Relaxed structures: HfTa4C5

Films of HfTa4C5 with (100) faces were cut to different thicknesses. Each has the bulk's composition, and bare surfaces. Indices refer to the conventional cell of the ordered crystal (C2/m). On the cubic axes of the simpler crystal in which Hf and Ta aren't told apart, (100) is of the type {211}. The in-plane lattice was held at the bulk's, and all atoms relaxed.

The (100) surface of HfTa4C5 (C2/m), 18.3 Å film, relaxed in PBEsol (VASP):
40
Lattice="7.7466 0 0 0 3.1609 0 0 0 30.3625" pbc="T T F"
C 4.066 1.58 6.636
Ta 7.64 1.58 6.756
C 1.12 0 7.342
Ta 5.047 0 7.43
Hf 2.565 1.58 8.218
C 6.479 1.58 8.394
C 3.893 0 9.24
Ta 0.011 0 9.34
Ta 5.185 1.58 10.15
C 1.297 1.58 10.169
Ta 2.569 0 11.027
C 6.469 0 11.074
Ta 0.007 1.58 12.023
C 3.839 1.58 11.951
C 1.307 0 12.893
Hf 5.157 0 12.895
Ta 2.582 1.58 13.814
C 6.486 1.58 13.841
Ta 0.025 0 14.737
C 3.851 0 14.734
C 1.315 1.58 15.629
Ta 5.142 1.58 15.625
Ta 2.585 0 16.548
C 6.428 0 16.521
Hf 0.01 1.58 17.467
C 3.86 1.58 17.469
Ta 5.16 0 18.34
C 1.328 0 18.411
Ta 2.598 1.58 19.336
C 6.445 1.58 19.289
C 3.87 0 20.193
Ta 7.729 0 20.213
Ta 5.156 1.58 21.022
C 1.274 1.58 21.122
C 6.434 0 21.968
Hf 2.601 0 22.145
Ta 0.12 1.58 22.932
C 4.047 1.58 23.021
Ta 5.274 0 23.606
C 1.101 0 23.727
